Monoclinic HfZr2Ir2Cu from first principles

This crystal was derived from Zr3Co2Cu (Cmmm) by replacing Co by Ir, then replacing 33.3% of the Zr by Hf in an ordered pattern.

r2SCAN: meta-GGA DFT (VASP), gave the structure
PBEsol: plane-wave DFT (GPAW), relaxed for itself
SevenNet-0: machine-learned potential, relaxed for itself

Computing times, on virtual CPUs of a shared Intel Xeon server
Method | k-points | One run
r2SCAN (VASP) | 6×6×5 | not given
r2SCAN (GPAW) | 6×6×5 | 6.5 min on 8 CPUs
PBEsol (GPAW) | 6×6×5 | 2.5 min on 8 CPUs
SevenNet-0 | n/a | under 1 s on 1 CPU
One run is the wall time to compute the 12-atom cell from scratch, at fixed geometry with those k-points, plus any analysis of its bands, orbitals and charges, which differs between methods.

A machine-learned potential finds that this structure, once disturbed, distorts and gains at least 7 meV per atom. The density of states is a broadened average over interpolated bands, and can be 20% or more from the value at the Fermi level itself.

The crystal is monoclinic (C2/m). Its primitive cell in extended XYZ format, in Å:
12
Lattice="3.3391 4.5636 0.0009 3.3391 -4.5636 -0.0009 0 2.2805 -6.8732" pbc="T T T"
Ir 1.699 2.281 -4.565
Ir 4.98 2.281 -4.565
Ir 4.98 0 -2.308
Ir 1.699 0 -2.308
Cu 1.67 2.282 0
Cu 1.67 -2.282 0
Zr 0 0 0
Zr 3.339 0 0
Zr 3.339 -2.291 -2.266
Zr 3.339 4.572 -4.607
Hf 3.339 2.289 -2.268
Hf 3.339 -0.009 -4.606

At 0 K, SevenNet-0 finds a vibration that is very soft or unstable.

Formation energy (eV/atom): r2SCAN gives −0.734, PBEsol gives −0.639, SevenNet-0 gives −0.613
Volume per atom (Å³): r2SCAN gives 17.46, PBEsol gives 17.08, SevenNet-0 gives 17.92
Bulk modulus (GPa): SevenNet-0 gives 151
Density of states within 0.4 eV of E_F (states/eV per atom): r2SCAN gives 0.60, PBEsol gives 0.67

It has no band gap in r2SCAN, and the states at the Fermi level are mainly Ir d and Zr d.